Relaxed structures: SrAg4SbBi

In SrAg4SbBi, one Ag atom in 16 (next to 9 Ag, 1 Bi, 3 Sb and 1 Sr) was replaced by Mg, Cd or Hg. All runs used one cell of 28 atoms, in which the atoms and the lattice relaxed.

Mg substituting for Ag (next to 9 Ag, 1 Bi, 3 Sb and 1 Sr) in SrAg4SbBi (R3m), 1 in 16, relaxed in PBEsol (VASP):
{"group": "R3m", "cell": {"a": 9.422, "c": 25.288}, "sites": [["Ag", "3a", 0, 0, 0.0465], ["Ag", "3a", 0, 0, 0.644], ["Ag", "3a", 0, 0, 0.9261], ["Ag", "9b", 0.002, 0.501, 0.0676], ["Ag", "9b", 0.0059, 0.503, 0.9508], ["Ag", "9b", 0.0123, 0.5062, 0.3562], ["Ag", "9b", 0.0209, 0.5104, 0.6423], ["Bi", "3a", 0, 0, 0.2428], ["Bi", "9b", 0.0083, 0.5041, 0.2413], ["Mg", "3a", 0, 0, 0.3572], ["Sb", "3a", 0, 0, 0.7566], ["Sb", "9b", 0.0048, 0.5024, 0.7537], ["Sr", "3a", 0, 0, 0.497], ["Sr", "9b", 0.1676, 0.3352, 0.8312]]}

Cd substituting for Ag (next to 9 Ag, 1 Bi, 3 Sb and 1 Sr) in SrAg4SbBi (R3m), 1 in 16, relaxed in PBEsol (VASP):
{"group": "R3m", "cell": {"a": 9.433, "c": 25.244}, "sites": [["Ag", "3a", 0, 0, 0.0486], ["Ag", "3a", 0, 0, 0.6424], ["Ag", "3a", 0, 0, 0.9282], ["Ag", "9b", 0.004, 0.502, 0.0669], ["Ag", "9b", 0.0083, 0.5042, 0.9488], ["Ag", "9b", 0.012, 0.506, 0.3572], ["Ag", "9b", 0.0203, 0.5101, 0.6437], ["Bi", "3a", 0, 0, 0.2384], ["Bi", "9b", 0.0082, 0.5041, 0.2422], ["Cd", "3a", 0, 0, 0.3548], ["Sb", "3a", 0, 0, 0.7547], ["Sb", "9b", 0.0079, 0.5039, 0.7554], ["Sr", "3a", 0, 0, 0.4957], ["Sr", "9b", 0.0044, 0.5022, 0.4981]]}

Hg substituting for Ag (next to 9 Ag, 1 Bi, 3 Sb and 1 Sr) in SrAg4SbBi (R3m), 1 in 16, relaxed in PBEsol (VASP):
{"group": "R3m", "cell": {"a": 9.452, "c": 25.159}, "sites": [["Ag", "3a", 0, 0, 0.0501], ["Ag", "3a", 0, 0, 0.6413], ["Ag", "3a", 0, 0, 0.9291], ["Ag", "9b", 0.005, 0.5025, 0.0671], ["Ag", "9b", 0.01, 0.505, 0.9472], ["Ag", "9b", 0.0116, 0.5058, 0.3582], ["Ag", "9b", 0.0203, 0.5102, 0.6442], ["Bi", "3a", 0, 0, 0.2352], ["Bi", "9b", 0.0084, 0.5042, 0.2429], ["Hg", "3a", 0, 0, 0.3534], ["Sb", "3a", 0, 0, 0.7535], ["Sb", "9b", 0.0106, 0.5053, 0.7564], ["Sr", "3a", 0, 0, 0.4944], ["Sr", "9b", 0.0079, 0.5039, 0.4983]]}
